Relaxed structures: InBi

In InBi, a fraction x of the Bi atoms was replaced by Sb. Every composition used one cell of 8 atoms with 4 of these sites, and the atoms and the lattice relaxed.

InBi (P4/nmm), relaxed in PBEsol (our DFT code):
{"group": "P4/nmm", "origin": 2, "cell": {"a": 4.881, "c": 4.914}, "sites": [["Bi", "2c", 0.25, 0.25, 0.6057], ["In", "2a", 0.25, 0.75, 0]]}

InBi (P4/nmm), relaxed in rVV10 (VASP):
{"group": "P4/nmm", "origin": 2, "cell": {"a": 5.011, "c": 5.112}, "sites": [["Bi", "2c", 0.25, 0.25, 0.6098], ["In", "2a", 0.25, 0.75, 0]]}

InBi (P4/nmm), relaxed in r2SCAN (our DFT code) (doubtful: it relaxed to a cell whose proportions differ from the given one's by over 8%):
{"group": "P4/nmm", "origin": 2, "cell": {"a": 4.855, "c": 5.363}, "sites": [["Bi", "2c", 0.25, 0.25, 0.6454], ["In", "2a", 0.25, 0.75, 0]]}

InBi (P4/nmm), relaxed in OFR2 (VASP):
{"group": "P4/nmm", "origin": 2, "cell": {"a": 4.86, "c": 5.063}, "sites": [["Bi", "2c", 0.25, 0.25, 0.6263], ["In", "2a", 0.25, 0.75, 0]]}

In4Bi3Sb (I4mm), relaxed in PBEsol (our DFT code):
{"group": "I4mm", "cell": {"a": 6.878, "c": 9.76}, "sites": [["Bi", "2a", 0, 0, 0.4487], ["Bi", "4b", 0, 0.5, 0.0539], ["In", "8c", 0.2497, 0.2497, 0.7512], ["Sb", "2a", 0, 0, 0.9386]]}

In4Bi3Sb (I4mm), relaxed in r2SCAN (our DFT code) (doubtful: it relaxed to a cell whose proportions differ from the given one's by over 8%):
{"group": "I4mm", "cell": {"a": 6.832, "c": 10.721}, "sites": [["Bi", "2a", 0, 0, 0.4298], ["Bi", "4b", 0, 0.5, 0.0742], ["In", "8c", 0.2496, 0.2496, 0.2511], ["Sb", "2a", 0, 0, 0.9174]]}

In4Bi3Sb (I4mm), relaxed in OFR2 (VASP):
{"group": "I4mm", "cell": {"a": 6.854, "c": 10.037}, "sites": [["Bi", "2a", 0, 0, 0.4395], ["Bi", "4b", 0, 0.5, 0.0639], ["In", "8c", 0.2499, 0.2499, 0.2511], ["Sb", "2a", 0, 0, 0.9283]]}

In2BiSb (P4mm), relaxed in PBEsol (our DFT code):
{"group": "P4mm", "cell": {"a": 4.845, "c": 4.84}, "sites": [["Bi", "1a", 0, 0, 0.6093], ["In", "2c", 0, 0.5, 0.0048], ["Sb", "1b", 0.5, 0.5, 0.3812]]}

In2BiSb (P4mm), relaxed in rVV10 (VASP):
{"group": "P4mm", "cell": {"a": 4.974, "c": 5.062}, "sites": [["Bi", "1a", 0, 0, 0.6171], ["In", "2c", 0, 0.5, 0.0048], ["Sb", "1b", 0.5, 0.5, 0.3734]]}

In2BiSb (P4mm), relaxed in r2SCAN (our DFT code) (doubtful: it relaxed to a cell whose proportions differ from the given one's by over 8%):
{"group": "P4mm", "cell": {"a": 4.814, "c": 5.326}, "sites": [["Bi", "1a", 0, 0, 0.65], ["In", "2c", 0, 0.5, 0.0043], ["Sb", "1b", 0.5, 0.5, 0.3415]]}

In2BiSb (P4mm), relaxed in OFR2 (VASP):
{"group": "P4mm", "cell": {"a": 4.831, "c": 4.977}, "sites": [["Bi", "1a", 0, 0, 0.6288], ["In", "2c", 0, 0.5, 0.0044], ["Sb", "1b", 0.5, 0.5, 0.3625]]}

In4BiSb3 (I4mm), relaxed in PBEsol (our DFT code):
{"group": "I4mm", "cell": {"a": 6.829, "c": 9.599}, "sites": [["Bi", "2a", 0, 0, 0.0526], ["In", "8c", 0.2499, 0.2499, 0.7512], ["Sb", "2a", 0, 0, 0.5632], ["Sb", "4b", 0, 0.5, 0.4398]]}

In4BiSb3 (I4mm), relaxed in OFR2 (VASP):
{"group": "I4mm", "cell": {"a": 6.812, "c": 9.886}, "sites": [["Bi", "2a", 0, 0, 0.0616], ["In", "8c", 0.2496, 0.2496, 0.2511], ["Sb", "2a", 0, 0, 0.5734], ["Sb", "4b", 0, 0.5, 0.4303]]}

InSb (P4/nmm), relaxed in PBEsol (our DFT code):
{"group": "P4/nmm", "origin": 2, "cell": {"a": 4.811, "c": 4.753}, "sites": [["In", "2a", 0.25, 0.75, 0], ["Sb", "2c", 0.25, 0.25, 0.6211]]}

InSb (P4/nmm), relaxed in r2SCAN (our DFT code) (doubtful: it relaxed to a cell whose proportions differ from the given one's by over 8%):
{"group": "P4/nmm", "origin": 2, "cell": {"a": 4.793, "c": 5.222}, "sites": [["In", "2a", 0.25, 0.75, 0], ["Sb", "2c", 0.25, 0.25, 0.6602]]}

InSb (P4/nmm), relaxed in OFR2 (VASP):
{"group": "P4/nmm", "origin": 2, "cell": {"a": 4.801, "c": 4.903}, "sites": [["In", "2a", 0.25, 0.75, 0], ["Sb", "2c", 0.25, 0.25, 0.6406]]}
